Relaxed structures: CeFeNiSi

Films of CeFeNiSi with (001) faces were cut to different thicknesses. Each has the bulk's composition, and bare surfaces. Indices refer to the conventional cell of the ordered crystal (Cmcm). The in-plane lattice was held at the bulk's, and all atoms relaxed.

The (001) surface of CeFeNiSi (Cmcm), 4.0 Å film, spin-polarized, relaxed in PBE (VASP):
8
Lattice="8.4752 0.0002 0 -0.9339 3.8674 0 0 0 14.9917" pbc="T T F"
Si 2.43 2.633 6.085
Ni 0.266 2.111 6.62
Fe 3.706 0.895 6.876
Ce 5.634 3.407 6.906
Ce 1.907 0.461 8.086
Fe 3.835 2.973 8.116
Ni 7.275 1.757 8.371
Si 5.112 1.234 8.907

The (001) surface of CeFeNiSi (Cmcm), 6.0 Å film, spin-polarized, relaxed in PBE (VASP) (doubtful):
12
Lattice="8.4752 0.0002 0 -0.9339 3.8674 0 0 0 16.9834" pbc="T T F"
Si 2.482 2.646 6.434
Ce 5.636 3.407 6.52
Fe 4.026 0.972 6.569
Ni 0.257 2.108 6.659
Ce 1.672 0.404 8.492
Si 5.159 1.246 8.492
Ni 7.338 1.772 8.492
Fe 3.623 2.921 8.492
Ni 0.257 2.108 10.324
Fe 4.026 0.972 10.415
Si 2.482 2.646 10.549
Ce 5.636 3.407 10.463

The (001) surface of CeFeNiSi (Cmcm), 8.0 Å film, spin-polarized, relaxed in PBE (VASP) (doubtful):
16
Lattice="8.4752 0.0002 0 -0.9339 3.8674 0 0 0 18.9751" pbc="T T F"
Si 2.681 2.694 6.35
Ni 0.412 2.146 6.588
Ce 5.661 3.414 6.626
Fe 4.22 1.019 6.67
Ce 1.732 0.418 8.215
Ni 7.431 1.795 8.435
Fe 3.672 2.933 8.498
Si 5.241 1.266 8.713
Si 2.301 2.602 10.262
Fe 3.869 0.934 10.478
Ni 0.11 2.073 10.541
Ce 5.809 3.449 10.76
Ce 1.88 0.454 12.35
Fe 3.322 2.849 12.305
Ni 7.129 1.722 12.387
Si 4.86 1.174 12.625
